Relaxed structures: Ta2Se

In Ta2Se, one Ta atom in 16 (8-fold site) was replaced by Ti, Nb or Hf. All runs used one cell of 24 atoms, in which the atoms and the lattice relaxed.

Ti substituting for Ta (8-fold site) in Ta2Se (P4/nmm), 1 in 16, relaxed in r2SCAN+D3(BJ) (VASP):
{"group": "I4mm", "cell": {"a": 6.725, "c": 19.784}, "sites": [["Se", "2a", 0, 0, 0.0679], ["Se", "2a", 0, 0, 0.5683], ["Se", "4b", 0, 0.5, 0.0679], ["Se", "8c", 0.2494, 0.2494, 0.9309], ["Ta", "2a", 0, 0, 0.2116], ["Ta", "2a", 0, 0, 0.372], ["Ta", "2a", 0, 0, 0.7116], ["Ta", "4b", 0, 0.5, 0.2116], ["Ta", "4b", 0, 0.5, 0.3711], ["Ta", "8c", 0.2489, 0.2489, 0.7886], ["Ta", "8c", 0.2496, 0.2496, 0.1291], ["Ti", "2a", 0, 0, 0.8727]]}

Ti substituting for Ta (8-fold site) in Ta2Se (P4/nmm), 1 in 16, relaxed in PBE+D3(BJ) (VASP):
{"group": "I4mm", "cell": {"a": 6.716, "c": 19.245}, "sites": [["Se", "2a", 0, 0, 0.0631], ["Se", "2a", 0, 0, 0.5629], ["Se", "4b", 0, 0.5, 0.0628], ["Se", "8c", 0.2487, 0.2487, 0.9359], ["Ta", "2a", 0, 0, 0.2109], ["Ta", "2a", 0, 0, 0.3758], ["Ta", "2a", 0, 0, 0.7107], ["Ta", "4b", 0, 0.5, 0.2108], ["Ta", "4b", 0, 0.5, 0.3748], ["Ta", "8c", 0.2487, 0.2487, 0.7895], ["Ta", "8c", 0.2499, 0.2499, 0.1255], ["Ti", "2a", 0, 0, 0.8761]]}

Nb substituting for Ta (8-fold site) in Ta2Se (P4/nmm), 1 in 16, relaxed in r2SCAN+D3(BJ) (VASP):
{"group": "I4mm", "cell": {"a": 6.735, "c": 19.803}, "sites": [["Nb", "2a", 0, 0, 0.8719], ["Se", "2a", 0, 0, 0.0683], ["Se", "2a", 0, 0, 0.5682], ["Se", "4b", 0, 0.5, 0.0685], ["Se", "8c", 0.2489, 0.2489, 0.4313], ["Ta", "2a", 0, 0, 0.2115], ["Ta", "2a", 0, 0, 0.3711], ["Ta", "2a", 0, 0, 0.7112], ["Ta", "4b", 0, 0.5, 0.2116], ["Ta", "4b", 0, 0.5, 0.3711], ["Ta", "8c", 0.2499, 0.2499, 0.7884], ["Ta", "8c", 0.2499, 0.2499, 0.6291]]}

Nb substituting for Ta (8-fold site) in Ta2Se (P4/nmm), 1 in 16, relaxed in PBE+D3(BJ) (VASP):
{"group": "I4mm", "cell": {"a": 6.731, "c": 19.219}, "sites": [["Nb", "2a", 0, 0, 0.8757], ["Se", "2a", 0, 0, 0.063], ["Se", "2a", 0, 0, 0.5629], ["Se", "4b", 0, 0.5, 0.0631], ["Se", "8c", 0.2493, 0.2493, 0.4366], ["Ta", "2a", 0, 0, 0.2107], ["Ta", "2a", 0, 0, 0.3749], ["Ta", "2a", 0, 0, 0.7104], ["Ta", "4b", 0, 0.5, 0.2108], ["Ta", "4b", 0, 0.5, 0.3748], ["Ta", "8c", 0.2498, 0.2498, 0.7893], ["Ta", "8c", 0.2499, 0.2499, 0.6253]]}

Hf substituting for Ta (8-fold site) in Ta2Se (P4/nmm), 1 in 16, relaxed in r2SCAN+D3(BJ) (VASP):
{"group": "I4mm", "cell": {"a": 6.755, "c": 19.816}, "sites": [["Hf", "2a", 0, 0, 0.8759], ["Se", "2a", 0, 0, 0.0676], ["Se", "2a", 0, 0, 0.57], ["Se", "4b", 0, 0.5, 0.0682], ["Se", "8c", 0.2451, 0.2451, 0.4316], ["Ta", "2a", 0, 0, 0.2109], ["Ta", "2a", 0, 0, 0.3698], ["Ta", "2a", 0, 0, 0.7122], ["Ta", "4b", 0, 0.5, 0.2112], ["Ta", "4b", 0, 0.5, 0.3701], ["Ta", "8c", 0.2493, 0.2493, 0.1292], ["Ta", "8c", 0.2496, 0.2496, 0.2877]]}

Hf substituting for Ta (8-fold site) in Ta2Se (P4/nmm), 1 in 16, relaxed in PBE+D3(BJ) (VASP):
{"group": "I4mm", "cell": {"a": 6.749, "c": 19.281}, "sites": [["Hf", "2a", 0, 0, 0.8796], ["Se", "2a", 0, 0, 0.0622], ["Se", "2a", 0, 0, 0.5652], ["Se", "4b", 0, 0.5, 0.0633], ["Se", "8c", 0.2449, 0.2449, 0.4367], ["Ta", "2a", 0, 0, 0.21], ["Ta", "2a", 0, 0, 0.373], ["Ta", "2a", 0, 0, 0.7113], ["Ta", "4b", 0, 0.5, 0.2104], ["Ta", "4b", 0, 0.5, 0.3738], ["Ta", "8c", 0.2494, 0.2494, 0.1257], ["Ta", "8c", 0.2498, 0.2498, 0.2886]]}
